Relaxed structures: Sc5SeS5

Films of Sc5SeS5 with (100) faces were cut to different thicknesses. Each has the bulk's composition, and bare surfaces. Indices refer to the conventional cell of the ordered crystal (C2/m). The in-plane lattice was held at the bulk's, and all atoms relaxed.

Sc5SeS5 (C2/m), relaxed in PBEsol:
{"group": "C2/m", "cell": {"a": 11.516, "b": 5.19, "c": 7.316, "beta": 108.15}, "sites": [["S", "2d", 0, 0.5, 0.5], ["S", "4i", 0.1627, 0, 0.3335], ["S", "4i", 0.1708, 0, 0.8385], ["Sc", "2a", 0, 0, 0], ["Sc", "4i", 0.1653, 0.5, 0.8193], ["Sc", "4i", 0.1692, 0.5, 0.3468], ["Se", "2b", 0, 0.5, 0]]}

The (100) surface of Sc5SeS5 (C2/m), 5.5 Å film, relaxed in r2SCAN:
11
Lattice="5.2488 0 0 0 7.4168 0 0 0 16.7388" pbc="T T F"
S 2.624 3.817 6.398
S 2.624 7.381 6.398
Sc 0 0.168 6.682
Sc 0 3.612 6.682
S 0 1.89 8.369
Se 0 5.599 8.369
Sc 2.624 5.599 8.369
Sc 0 0.168 10.056
Sc 0 3.612 10.056
S 2.624 3.817 10.34
S 2.624 7.381 10.34

The (100) surface of Sc5SeS5 (C2/m), 5.5 Å film, relaxed in PBEsol:
11
Lattice="5.1899 0 0 0 7.3159 0 0 0 16.7388" pbc="T T F"
S 2.595 3.749 6.42
S 2.595 7.296 6.42
Sc 0 0.154 6.688
Sc 0 3.575 6.688
S 0 1.864 8.369
Se 0 5.522 8.369
Sc 2.595 5.522 8.369
Sc 0 0.154 10.05
Sc 0 3.575 10.05
S 2.595 3.749 10.319
S 2.595 7.296 10.319

The (100) surface of Sc5SeS5 (C2/m), 10.9 Å film, relaxed in r2SCAN:
22
Lattice="5.2488 0 0 0 7.4168 0 0 0 22.2106" pbc="T T F"
S 2.624 0.034 6.325
S 2.624 3.781 6.335
Sc 0 0.276 6.652
Sc 0 3.513 6.657
Sc 2.624 5.618 8.062
Se 0 5.615 8.25
S 0 1.888 8.457
S 2.624 0.005 10.138
Sc 0 0.131 10.237
Sc 0 3.678 10.175
S 2.624 3.826 10.202
Sc 2.624 1.831 11.973
S 0 5.553 12.009
Sc 2.624 5.701 12.035
S 0 1.957 12.073
S 2.624 0.074 13.753
Se 2.624 3.764 13.96
Sc 0 3.761 14.149
Sc 2.624 1.686 15.559
Sc 2.624 5.866 15.554
S 0 1.928 15.886
S 0 5.598 15.875

The (100) surface of Sc5SeS5 (C2/m), 10.9 Å film, relaxed in PBEsol:
22
Lattice="5.1899 0 0 0 7.3159 0 0 0 22.2106" pbc="T T F"
S 2.595 0.05 6.394
S 2.595 3.695 6.406
Sc 0 0.237 6.713
Sc 0 3.496 6.724
Sc 2.595 5.53 8.139
Se 0 5.539 8.308
S 0 1.86 8.488
S 2.595 0.027 10.124
Sc 0 3.635 10.21
S 2.595 3.754 10.188
Sc 0 0.116 10.267
Sc 2.595 1.82 11.944
S 0 5.497 12.022
Sc 2.595 5.616 12.001
S 0 1.909 12.087
S 2.595 0.076 13.723
Se 2.595 3.713 13.902
Sc 0 3.722 14.072
Sc 2.595 1.699 15.497
Sc 2.595 5.755 15.487
S 0 1.886 15.817
S 0 5.556 15.805

The (100) surface of Sc5SeS5 (C2/m), 16.4 Å film, relaxed in r2SCAN:
33
Lattice="5.2488 0 0 0 7.4168 0 0 0 27.6824" pbc="T T F"
S 2.624 0.041 6.294
S 2.624 3.774 6.299
Sc 0 0.263 6.631
Sc 0 3.533 6.629
Sc 2.624 5.613 8.021
Se 0 5.616 8.216
S 0 1.899 8.412
S 2.624 0.018 10.117
Sc 0 3.682 10.134
Sc 0 0.142 10.187
S 2.624 3.832 10.188
Sc 2.624 1.83 11.933
S 0 5.594 11.948
S 0 1.928 12.026
Sc 2.624 5.722 12.01
S 2.624 0.072 13.841
Sc 0 3.78 13.841
Se 2.624 3.78 13.841
Sc 2.624 1.839 15.672
S 0 1.967 15.734
S 0 5.633 15.657
Sc 2.624 5.731 15.749
Sc 0 0.002 17.496
S 2.624 3.728 17.494
Sc 0 3.878 17.548
S 2.624 0.126 17.565
S 0 5.662 19.27
Se 0 1.945 19.467
Sc 2.624 1.948 19.661
Sc 0 4.028 21.053
Sc 0 7.297 21.052
S 2.624 0.103 21.388
S 2.624 3.787 21.384

The (100) surface of Sc5SeS5 (C2/m), 16.4 Å film, relaxed in PBEsol:
33
Lattice="5.1899 0 0 0 7.3159 0 0 0 27.6824" pbc="T T F"
S 2.595 0.054 6.406
S 2.595 3.695 6.409
Sc 0 0.237 6.728
Sc 0 3.503 6.726
Sc 2.595 5.527 8.135
Se 0 5.534 8.304
S 0 1.873 8.483
S 2.595 0.036 10.135
Sc 0 0.125 10.242
Sc 0 3.637 10.209
S 2.595 3.763 10.219
Sc 2.595 1.808 11.95
S 0 5.536 11.997
Sc 2.595 5.644 12.014
S 0 1.876 12.075
S 2.595 0.071 13.841
Sc 0 3.729 13.841
Se 2.595 3.729 13.841
S 0 5.582 15.608
Sc 2.595 1.814 15.669
S 0 1.922 15.686
Sc 2.595 5.65 15.733
Sc 0 0.017 17.44
S 2.595 0.106 17.547
S 2.595 3.695 17.463
Sc 0 3.821 17.473
S 0 5.585 19.199
Se 0 1.924 19.378
Sc 2.595 1.931 19.548
Sc 0 3.955 20.956
Sc 0 7.221 20.954
S 2.595 0.088 21.277
S 2.595 3.763 21.274
